Relaxed structures: Zr3O

In Zr3O, one Zr atom in 18 was replaced by Sc, Mo or Pb. All runs used one cell of 24 atoms, in which the atoms and the lattice relaxed.

Sc substituting for Zr in Zr3O (P6322), 1 in 18, relaxed in r2SCAN:
24
Lattice="-2.841 -4.8566 5.1848 5.6747 0.0158 5.1957 -2.836 4.8795 5.209" pbc="T T T"
Zr -0.959 -1.642 5.214
Zr 1.946 0.012 5.2
Zr -0.957 1.667 5.183
O -2.838 -1.6 6.483
O 2.845 -1.621 6.486
O 0.002 3.249 6.508
Zr -1.888 -3.192 7.807
Zr 0.945 -1.635 7.758
Zr -1.951 0.021 7.79
Zr 3.733 0.02 7.792
Zr 0.95 1.67 7.828
Zr -1.887 3.228 7.787
O 0 -3.211 9.091
O 2.848 1.646 9.099
O -2.835 1.655 9.102
Zr 1.876 -3.175 10.377
Zr -0.962 -1.629 10.404
Zr -3.74 0.021 10.39
Sc 1.968 0.025 10.387
Zr -0.956 1.676 10.383
Zr 1.885 3.225 10.41
Zr 0.949 -1.619 12.957
Zr -1.949 0.034 12.992
Zr 0.944 1.7 13.032

Sc substituting for Zr in Zr3O (P6322), 1 in 18, relaxed in PBEsol:
24
Lattice="-2.8031 -4.8068 5.146 5.5998 0.0143 5.156 -2.7991 4.8285 5.1686" pbc="T T T"
Zr -0.945 1.647 5.148
Zr -0.948 -1.625 5.169
Zr 1.915 0.01 5.158
O -2.803 -1.582 6.433
O 2.806 -1.602 6.437
O 0.002 3.216 6.457
Zr -1.859 -3.163 7.741
Zr 0.936 -1.616 7.707
Zr -1.92 0.019 7.732
Zr 3.688 0.018 7.734
Zr -1.86 3.196 7.732
Zr 0.94 1.652 7.763
O 0 -3.182 9.021
O -2.798 1.633 9.032
O 2.807 1.626 9.031
Zr 1.851 -3.148 10.302
Zr -0.952 -1.614 10.321
Zr -3.697 0.02 10.313
Sc 1.934 0.024 10.309
Zr -0.946 1.657 10.309
Zr 1.859 3.194 10.328
Zr 0.939 -1.604 12.862
Zr -1.918 0.033 12.892
Zr 0.935 1.676 12.923

Sc substituting for Zr in Zr3O (P6322), 1 in 18, relaxed in HSE06:
24
Lattice="-2.8321 -4.8425 5.1709 5.657 0.0143 5.1804 -2.827 4.8621 5.1921" pbc="T T T"
Zr -0.959 -1.638 5.199
Zr 1.934 0.011 5.187
Zr -0.958 1.66 5.169
O -2.825 -1.602 6.467
O 2.836 -1.618 6.467
O 0.004 3.24 6.487
Zr 0.94 -1.634 7.733
Zr -1.882 -3.183 7.789
Zr -1.939 0.019 7.766
Zr 3.724 0.016 7.769
Zr 0.947 1.665 7.804
Zr -1.883 3.212 7.759
O 0 -3.205 9.066
O -2.824 1.647 9.074
O 2.843 1.642 9.069
Zr 1.868 -3.168 10.349
Zr -0.952 1.667 10.35
Zr -0.957 -1.625 10.376
Zr -3.728 0.017 10.356
Sc 1.955 0.022 10.356
Zr 1.876 3.211 10.377
Zr 0.948 -1.619 12.919
Zr -1.938 0.031 12.954
Zr 0.941 1.691 12.995

Mo substituting for Zr in Zr3O (P6322), 1 in 18, relaxed in r2SCAN:
24
Lattice="-2.8331 -4.8187 5.1639 5.6568 0.0098 5.1681 -2.8303 4.8337 5.1793" pbc="T T T"
Zr -0.967 -1.645 5.168
Zr 1.945 0.029 5.194
Zr -0.969 1.648 5.178
O -2.846 -1.6 6.442
O 2.832 -1.634 6.453
O -0.009 3.225 6.475
Zr 0.968 -1.596 7.747
Zr -1.986 0.046 7.685
Zr -1.879 -3.151 7.785
Zr 3.693 -0.022 7.806
Zr 0.95 1.623 7.783
Zr -1.879 3.234 7.774
O -2.834 1.63 9.046
O -0.002 -3.144 9.062
O 2.813 1.603 9.06
Zr 1.889 -3.126 10.297
Zr -3.741 0.001 10.316
Mo 1.994 -0.004 10.333
Zr -0.949 1.621 10.318
Zr -0.943 -1.566 10.378
Zr 1.884 3.146 10.372
Zr 0.941 -1.607 12.884
Zr -1.958 0.025 12.946
Zr 0.963 1.602 12.903

Mo substituting for Zr in Zr3O (P6322), 1 in 18, relaxed in PBEsol:
24
Lattice="-2.7916 -4.7634 5.126 5.5751 0.0156 5.1363 -2.788 4.7884 5.1513" pbc="T T T"
Zr -0.959 -1.613 5.127
Zr 1.907 0.031 5.155
Zr -0.956 1.63 5.151
O -2.808 -1.559 6.394
O 2.788 -1.603 6.41
O -0.005 3.194 6.436
Zr -1.848 -3.11 7.719
Zr 0.963 -1.572 7.709
Zr -1.94 0.049 7.652
Zr 3.656 -0.008 7.742
Zr 0.934 1.611 7.738
Zr -1.849 3.207 7.73
O -0.003 -3.116 9
O -2.795 1.622 8.995
O 2.776 1.585 9.009
Zr 1.858 -3.09 10.239
Zr -0.926 -1.54 10.301
Zr -3.692 0.013 10.258
Mo 1.956 0.014 10.267
Zr -0.934 1.613 10.263
Zr 1.854 3.131 10.305
Zr 0.927 -1.575 12.805
Zr 0.958 1.599 12.817
Zr -1.92 0.036 12.861

Mo substituting for Zr in Zr3O (P6322), 1 in 18, relaxed in HSE06:
24
Lattice="-2.8302 -4.799 5.1457 5.6461 0.0086 5.146 -2.8267 4.8104 5.158" pbc="T T T"
Zr -0.959 -1.648 5.154
Zr 1.943 0.033 5.179
Zr -0.965 1.641 5.155
O -2.845 -1.604 6.422
O 2.828 -1.632 6.428
O -0.015 3.214 6.449
Zr -1.995 0.048 7.64
Zr 0.961 -1.589 7.709
Zr 0.947 1.619 7.749
Zr -1.877 3.22 7.746
Zr -1.879 -3.136 7.764
Zr 3.676 -0.031 7.79
O -0.005 -3.121 9.026
O -2.827 1.622 9.008
O 2.8 1.592 9.022
Zr 1.885 -3.112 10.247
Zr -0.948 -1.561 10.342
Zr -3.735 -0.005 10.265
Mo 2.01 -0.026 10.285
Zr -0.953 1.617 10.274
Zr 1.881 3.122 10.333
Zr 0.933 -1.607 12.83
Zr -1.962 0.023 12.897
Zr 0.955 1.591 12.857

Pb substituting for Zr in Zr3O (P6322), 1 in 18, relaxed in r2SCAN:
24
Lattice="-2.8286 -4.9798 5.2862 5.6584 -0.0658 5.2248 -2.8256 4.8429 5.1588" pbc="T T T"
Zr -1.02 -1.735 5.232
Zr -1.027 1.603 5.199
Zr 1.934 -0.074 5.251
O 2.862 -1.755 6.53
O -0.007 3.195 6.483
O -2.664 -1.941 6.689
Zr -1.939 -0.103 7.794
Zr 0.944 1.59 7.81
Zr -1.875 3.159 7.796
Zr 1 -1.778 7.861
Zr 3.695 -0.11 7.859
Zr -1.809 -3.382 7.969
O 2.956 1.742 8.959
O -2.82 1.522 9.113
O 0.063 -3.372 9.247
Zr -3.703 -0.141 10.43
Pb 1.607 -0.124 10.413
Zr -1.004 1.56 10.386
Zr 1.881 3.115 10.378
Zr 1.892 -3.396 10.526
Zr -0.993 -1.826 10.517
Zr 1.021 -1.812 13.002
Zr 0.997 1.485 13.029
Zr -1.936 -0.159 13.069

Pb substituting for Zr in Zr3O (P6322), 1 in 18, relaxed in PBEsol:
24
Lattice="-2.7891 -4.928 5.2512 5.5807 -0.0668 5.1895 -2.7886 4.7937 5.1243" pbc="T T T"
Zr -1.009 -1.709 5.189
Zr 1.894 -0.076 5.218
Zr -1.016 1.584 5.166
O -0.01 3.163 6.44
O 2.817 -1.729 6.488
O -2.629 -1.911 6.645
Zr -1.898 -0.103 7.75
Zr -1.846 3.123 7.75
Zr 0.988 -1.768 7.817
Zr 3.653 -0.106 7.802
Zr 0.932 1.572 7.753
Zr -1.781 -3.358 7.912
O 2.913 1.722 8.894
O -2.788 1.504 9.055
O 0.058 -3.352 9.185
Pb 1.602 -0.123 10.338
Zr -0.993 1.544 10.323
Zr 1.845 3.081 10.303
Zr -0.982 -1.811 10.44
Zr -3.664 -0.136 10.368
Zr 1.859 -3.359 10.465
Zr 1.009 -1.779 12.912
Zr 0.987 1.473 12.93
Zr -1.899 -0.161 12.985

Pb substituting for Zr in Zr3O (P6322), 1 in 18, relaxed in HSE06:
24
Lattice="-2.8242 -4.9617 5.2677 5.6431 -0.0603 5.208 -2.8123 4.8205 5.141" pbc="T T T"
Zr -1.018 -1.735 5.216
Zr 1.931 -0.072 5.229
Zr -1.021 1.596 5.18
O 2.852 -1.746 6.51
O -0.004 3.184 6.461
O -2.659 -1.943 6.658
Zr 0.996 -1.763 7.833
Zr -1.935 -0.104 7.762
Zr 3.685 -0.105 7.833
Zr 0.94 1.597 7.791
Zr -1.869 3.143 7.768
Zr -1.808 -3.366 7.948
O 2.949 1.742 8.936
O -2.804 1.51 9.082
O 0.062 -3.352 9.214
Zr 1.881 3.105 10.349
Zr -3.688 -0.152 10.387
Pb 1.609 -0.122 10.378
Zr -0.997 1.549 10.353
Zr 1.887 -3.382 10.483
Zr -0.982 -1.819 10.491
Zr 1.017 -1.808 12.954
Zr -1.934 -0.155 13.018
Zr 1.001 1.479 12.99
